HfTaNbMo3 (Cmm2)

This crystal was built from TiTaNbMo3 (Cmm2; itself made from TiMo by substitution) by replacing Ti by Hf.

The DFT code relaxed the cell in r2SCAN, with the DFT code's soft PAW datasets, plane waves to 500 eV, Gaussian smearing of 0.1 eV. A copy was also relaxed with the hybrid HSE06.

Computing times, on virtual CPUs of a shared AMD EPYC server
Method | k-points | One run
r2SCAN | 13×13×3 | 2 min on 1 CPU
HSE06 | 11×11×3 | 68 s on 6 CPUs
HSE03 | 11×11×3 | 71 s on 6 CPUs
PBEsol+DMFT (w2dynamics) | 12×12×2 | not given
One run is the wall time to compute the 6-atom cell from scratch, at fixed geometry with those k-points, plus any analysis of its bands, orbitals and charges, which differs between methods. DMFT's k-points and times are for primitive cells, which can have fewer atoms, and one run covers its bands and all the iterations of its loop.

The plasma energy is the unscreened one, from the bands' slopes on the Fermi surface, which was sampled on a fine grid of its own, and not on the k-mesh. It is not the plasmon's energy, which is shifted by transitions between bands. Among metals that have been measured, Drude fits to optical data mostly come within 10% of such values for simple and noble metals. They are up to about 40% lower for transition metals and their compounds, and lower still for strongly correlated ones. The mean over directions is a root mean square. Spin-orbit coupling can matter with Hf and Ta: in tests on metals with 5d elements, it lowered the plasma energy by 5% typically and 17% at most. The resistivity is only the part that phonons cause in a perfect, ordered crystal, by the Boltzmann equation with harmonic phonons and no thermal expansion. In tests, half of 74 compounds measured 1.1 to 2 times r2SCAN's value, or 1.2 to 2.1 times PBEsol's, in part from their defects. A quarter measured more, carbides often several times as much, and a few about a third less than was computed. Spin-orbit coupling is left out, and can matter with Hf or Ta: in tests with Ta, W, Re, Ir and Pt, leaving it out put the resistivity 4 to 36% low. The mean over directions is the inverse of the mean conductivity, and is near a polycrystal's value. HSE06 tends to make a metal's bands too wide and its moments too large, so a GGA is often nearer to measurement.

The crystal is orthorhombic, Cmm2 (No. 35), with a = 3.250 Å, b = 4.717 Å, c = 13.423 Å. Its sites are Hf 2b (0, 1/2, 0.1668); Nb 2b (0, 1/2, 0.8312); Mo 2a (0, 0, 0.9939), 2a (0, 0, 0.3398), 2a (0, 0, 0.6661); Ta 2b (0, 1/2, 0.5022).

Formation energy (eV/atom): r2SCAN gives −0.010, HSE06 gives 0.017
Volume per atom (Å³): r2SCAN gives 17.15, HSE06 gives 17.05
Resistivity from phonons at 300 K (mean over directions), in μΩ cm: r2SCAN gives 15.7
Drude plasma energy (mean over directions), in eV: r2SCAN gives 6.86

It has no band gap in r2SCAN. It has none in HSE06 or HSE03 either. Dynamical mean-field theory (PBEsol+DMFT in w2dynamics; U = 3.2 eV and J = 0.53 eV on Mo d; U = 3 eV and J = 0.48 eV on Nb d) describes the paramagnet at 600 K. Such results depend on U and J. The paramagnet is a Fermi liquid. It has a mass enhancement of 1.1 and no large unscreened d moment.

At 0 K, r2SCAN finds no imaginary vibration in a supercell of 300 atoms.